Relaxed structures: CsI

The outermost plane of Cs on both faces of a (110) film of CsI was replaced by K, Rb or Tl. The film has 6 atoms in its cell. They relaxed, at the in-plane lattice that an earlier step gave it.

A (110) film of CsI, about 10 Å thick, relaxed in PBE (GPAW):
6
Lattice="4.67 0 0 0 6.6043 0 0 0 19.6043" pbc="T T F"
I 2.335 0 6.516
Cs 0 3.302 6.591
Cs 0 0 9.802
I 2.335 3.302 9.802
Cs 0 3.302 13.013
I 2.335 0 13.088

A (110) film of CsI, about 10 Å thick, with K for the outermost Cs, relaxed in PBE (GPAW):
6
Lattice="4.67 0 0 0 6.6043 0 0 0 19.5743" pbc="T T F"
I 2.335 0 6.624
K 0 3.302 6.894
Cs 0 0 9.787
I 2.335 3.302 9.787
K 0 3.302 12.68
I 2.335 0 12.95

A (110) film of CsI, about 10 Å thick, with Rb for the outermost Cs, relaxed in PBE (GPAW):
6
Lattice="4.67 0 0 0 6.6043 0 0 0 19.5743" pbc="T T F"
I 2.335 0 6.564
Rb 0 3.302 6.746
Cs 0 0 9.787
I 2.335 3.302 9.787
Rb 0 3.302 12.828
I 2.335 0 13.011

A (110) film of CsI, about 10 Å thick, with Tl for the outermost Cs, relaxed in PBE (GPAW):
6
Lattice="4.67 0 0 0 6.6043 0 0 0 19.5743" pbc="T T F"
I 2.335 0 6.707
Tl 0 3.302 6.98
Cs 0 0 9.787
I 2.335 3.302 9.787
Tl 0 3.302 12.594
I 2.335 0 12.868
